Computed properties of Ta2Se3Te (P3m1)

The starting structure is that of TaSe2 (P6_3/mmc), with 1/4 of the Se replaced by Te in one ordered arrangement.

We optimised the atoms and lattice with plane-wave PBE+D3(BJ) in VASP, keeping the symmetry.

Computing times, on virtual CPUs of a shared server
Method | k-points | One run
PBE+D3(BJ) (VASP) | 11×11×2 | not given
rSCAN (GPAW) | 11×11×2 | 5.7 min on 8 CPUs
HSE06 (VASP) | 6×6×1 | not given
One run is the wall time to compute the 12-atom cell from scratch, at fixed geometry with those k-points, plus any analysis of its bands, orbitals and charges, which differs between methods.

The density of states is a broadened average over interpolated bands, and can be 20% or more from the value at the Fermi level itself.

The crystal is trigonal (P3m1). Its primitive cell in extended XYZ format, in Å:
12
Lattice="3.4864 0 0 -1.7432 -3.0193 0 0 0 -25.0705" pbc="T T T"
Se 0 -2.013 -10.711
Se 0 -2.013 -1.874
Se 1.743 -1.006 -14.012
Se 1.743 -1.006 -7.93
Se 0 -2.013 -20.539
Se 1.743 -1.006 -4.621
Te 1.743 -1.006 -23.393
Te 0 -2.013 -17.003
Ta 0 0 -0.247
Ta 0 0 -12.362
Ta 0 0 -18.92
Ta 0 0 -6.277

Property | PBE+D3(BJ)
Formation energy (eV/atom) | −0.675
Volume per atom (Å³) | 21.99
Density of states within 0.4 eV of E_F (states/eV per atom) | 0.58

It has no band gap in PBE+D3(BJ), and the states at the Fermi level are mainly Ta d.